Relaxed structures: BaF2

In BaF2, every Ba atom was replaced by Ca or Sr. Each began in the structure of BaF2, and the atoms and the lattice relaxed within its symmetry.

BaF2 (P-62m), relaxed in LDA (Quantum ESPRESSO):
{"group": "P-62m", "cell": {"a": 6.69, "c": 3.886}, "sites": [["Ba", "1a", 0, 0, 0], ["Ba", "2d", "1/3", "2/3", 0.5], ["F", "3f", 0, 0.5854, 0], ["F", "3g", 0, 0.2564, 0.5]]}

CaF2 (P-62m), relaxed in LDA (Quantum ESPRESSO):
{"group": "P-62m", "cell": {"a": 5.887, "c": 3.407}, "sites": [["Ca", "1a", 0, 0, 0], ["Ca", "2d", "1/3", "2/3", 0.5], ["F", "3f", 0, 0.5891, 0], ["F", "3g", 0, 0.2575, 0.5]]}

SrF2 (P-62m), relaxed in r2SCAN (our DFT code):
{"group": "P-62m", "cell": {"a": 6.384, "c": 3.709}, "sites": [["F", "3f", 0, 0.5869, 0], ["F", "3g", 0, 0.2568, 0.5], ["Sr", "1a", 0, 0, 0], ["Sr", "2d", "1/3", "2/3", 0.5]]}

SrF2 (P-62m), relaxed in PBEsol (our DFT code):
{"group": "P-62m", "cell": {"a": 6.348, "c": 3.691}, "sites": [["F", "3f", 0, 0.5872, 0], ["F", "3g", 0, 0.2571, 0.5], ["Sr", "1a", 0, 0, 0], ["Sr", "2d", "1/3", "2/3", 0.5]]}

SrF2 (P-62m), relaxed in LDA (Quantum ESPRESSO):
{"group": "P-62m", "cell": {"a": 6.25, "c": 3.619}, "sites": [["F", "3f", 0, 0.5868, 0], ["F", "3g", 0, 0.2567, 0.5], ["Sr", "1a", 0, 0, 0], ["Sr", "2d", "1/3", "2/3", 0.5]]}

SrF2 (P-62m), held on the lattice of BaF2, relaxed in r2SCAN (our DFT code):
{"group": "P-62m", "cell": {"a": 6.813, "c": 3.975}, "sites": [["F", "3f", 0, 0.5954, 0], ["F", "3g", 0, 0.2633, 0.5], ["Sr", "1a", 0, 0, 0], ["Sr", "2d", "1/3", "2/3", 0.5]]}

SrF2 (P-62m), held on the lattice of BaF2, relaxed in PBEsol (our DFT code):
{"group": "P-62m", "cell": {"a": 6.753, "c": 3.94}, "sites": [["F", "3f", 0, 0.5961, 0], ["F", "3g", 0, 0.2639, 0.5], ["Sr", "1a", 0, 0, 0], ["Sr", "2d", "1/3", "2/3", 0.5]]}

SrF2 (P-62m), held on the lattice of BaF2, relaxed in LDA (Quantum ESPRESSO):
{"group": "P-62m", "cell": {"a": 6.691, "c": 3.886}, "sites": [["F", "3f", 0, 0.5951, 0], ["F", "3g", 0, 0.263, 0.5], ["Sr", "1a", 0, 0, 0], ["Sr", "2d", "1/3", "2/3", 0.5]]}
